Crystal record: BaFe2Ga2O7 (C2/c)

The starting structure is that of BaGa4O7 (C2/c), with the Ga on one of its sites replaced by Fe.

VASP relaxed the atoms and the lattice in PBE+U, with PBE PAW potentials (O, Fe_pv, Ga_d, Ba_sv_GW), a 520 eV cutoff, Gaussian smearing of 0.05 eV, U = 5.3 eV on Fe d and 3×3×4 k-points along the computed cell's own vectors. r2SCAN was run once at that geometry, with no U, from the same starting spins. The spins are collinear and spin–orbit coupling is left out, so no moment has an orbital part. An atom's moment is the part within a sphere round it, so the atoms' moments needn't add up to the cell's. In a test, such moments on V to Ni lay typically 0.2 to 0.4 μB from measured ordered moments. In a test, a search of spin orders like the one below ended with antiparallel spins for three in four known antiferromagnets, and with parallel ones for seven in eight ferromagnets.

Computing times, on virtual CPUs of a shared Intel Xeon server
Method | k-points | Work | Runs | Total CPU time
PBE+U (VASP) | 3×3×4 | 1 cell of 24 atoms, relaxed | 7 | 5.2 h
r2SCAN (VASP) | 3×3×4 | 1 cell of 24 atoms, fixed geometry | 1 | 93 min
A total includes any relaxation, mostly from another method's geometry, and further runs for band edges, spin states, other properties or references, whose cells and meshes can differ.

The PBE+U formation energy is against the pure elements, each relaxed by the same method but with no U on Fe. It includes the fitted corrections of Wang et al. (2021) that the Materials Project uses: −0.687 eV for each O and −2.256 eV for each Fe. In a test on known compounds, such values lay typically 0.05 eV per atom from measured enthalpies, and over 0.18 in one case of ten. It doesn't show whether the crystal is stable against other compounds.

The crystal is monoclinic (C2/c). Its 24-atom cell in fractional coordinates:
a, b, c = 8.476, 8.476, 5.89 Å; α, β, γ = 102.31°, 102.31°, 69°
O 0.1298 0.2504 0.1078
O 0.2504 0.1298 0.6078
O 0.4199 0.343 0.4561
O 0.1198 0.6309 0.3326
O 0.343 0.4199 0.9561
O 0.6309 0.1198 0.8326
O 0.9822 0.0178 0.25
O 0.0178 0.9822 0.75
O 0.3691 0.8802 0.1674
O 0.657 0.5801 0.0439
O 0.8802 0.3691 0.6674
O 0.5801 0.657 0.5439
O 0.7496 0.8702 0.3922
O 0.8702 0.7496 0.8922
Fe 0.1869 0.0594 0.2762
Fe 0.0594 0.1869 0.7762
Fe 0.9406 0.8131 0.2238
Fe 0.8131 0.9406 0.7238
Ga 0.2445 0.4145 0.2072
Ga 0.4145 0.2445 0.7072
Ga 0.5855 0.7555 0.2928
Ga 0.7555 0.5855 0.7928
Ba 0.6914 0.3086 0.25
Ba 0.3086 0.6914 0.75

Spin moments in μB, in the same order of atoms:
PBE+U: −0.01 0.01 −0.01 −0.14 0.01 0.14 0.00 0.00 0.14 0.01 −0.14 −0.01 0.01 −0.01 4.19 −4.19 −4.19 4.19 −0.02 0.02 0.02 −0.02 0.00 0.00
r2SCAN: −0.01 0.01 −0.02 −0.18 0.02 0.18 0.00 0.00 0.18 0.02 −0.18 −0.02 0.01 −0.01 3.95 −3.95 −3.95 3.95 −0.02 0.02 0.02 −0.02 0.00 0.00

Property | Method and value
Net spin moment of the 24-atom cell | PBE+U gives 0.00 μB, r2SCAN gives 0.00 μB
Formation energy | PBE+U gives −2.217 eV/atom
Volume | PBE+U gives 15.90 Å³ per atom

In PBE+U the state given has antiparallel spins that cancel, and a gap at the computed k-points. Its spins started with sizes of 5 μB on Fe. The crystal was first relaxed from a start with parallel spins, and two other patterns of signs were then tried at that geometry. The lower lay 113 meV per atom of Fe below the first state, so it was relaxed in its turn and is the one given. The first had parallel spins, with a net moment of 20.00 μB for this cell. An order that wasn't tried may lie lower. The relaxation kept the symmetry of the atoms and their starting spins. Any distortions of under 0.02 Å were then averaged out.